Relaxed structures: MgVO3

In MgVO3, a fraction x of the Mg atoms was replaced by Zn. Every composition used one cell of 10 atoms with 2 of these sites, and the atoms and the lattice relaxed.

MgVO3 (Cmcm), spin-polarized, relaxed in PBEsol (VASP):
{"group": "Cmcm", "cell": {"a": 5.235, "b": 10.144, "c": 5.219}, "sites": [["Mg", "4c", 0, 0.0757, 0.25], ["O", "4c", 0, 0.267, 0.25], ["O", "8e", 0.237, 0.5, 0], ["V", "4c", 0, 0.43, 0.25]]}

MgVO3 (Cmcm), spin-polarized, relaxed in TM (VASP):
{"group": "Cmcm", "cell": {"a": 5.263, "b": 10.139, "c": 5.243}, "sites": [["Mg", "4c", 0, 0.0738, 0.25], ["O", "4c", 0, 0.2651, 0.25], ["O", "8e", 0.239, 0.5, 0], ["V", "4c", 0, 0.4291, 0.25]]}

MgZnV2O6 (Amm2), spin-polarized, relaxed in r2SCAN (VASP):
{"group": "Amm2", "cell": {"a": 5.22, "b": 5.266, "c": 10.134}, "sites": [["Mg", "2b", 0.5, 0, 0.9258], ["O", "2a", 0, 0, 0.2654], ["O", "2b", 0.5, 0, 0.7347], ["O", "8f", 0.2508, 0.2366, 0.499], ["V", "2a", 0, 0, 0.4291], ["V", "2b", 0.5, 0, 0.5712], ["Zn", "2a", 0, 0, 0.0778]]}

MgZnV2O6 (Amm2), spin-polarized, relaxed in TM (VASP):
{"group": "Amm2", "cell": {"a": 5.237, "b": 5.284, "c": 10.18}, "sites": [["Mg", "2b", 0.5, 0, 0.9261], ["O", "2a", 0, 0, 0.2655], ["O", "2b", 0.5, 0, 0.7351], ["O", "8f", 0.2511, 0.2374, 0.4988], ["V", "2a", 0, 0, 0.429], ["V", "2b", 0.5, 0, 0.5717], ["Zn", "2a", 0, 0, 0.0775]]}

ZnVO3 (Cmcm), spin-polarized, relaxed in PBEsol (VASP):
{"group": "Cmcm", "cell": {"a": 5.252, "b": 10.187, "c": 5.194}, "sites": [["O", "4c", 0, 0.2663, 0.25], ["O", "8e", 0.2359, 0.5, 0], ["V", "4c", 0, 0.4289, 0.25], ["Zn", "4c", 0, 0.08, 0.25]]}

ZnVO3 (Cmcm), spin-polarized, relaxed in TM (VASP):
{"group": "Cmcm", "cell": {"a": 5.293, "b": 10.232, "c": 5.235}, "sites": [["O", "4c", 0, 0.2657, 0.25], ["O", "8e", 0.2365, 0.5, 0], ["V", "4c", 0, 0.4285, 0.25], ["Zn", "4c", 0, 0.0781, 0.25]]}
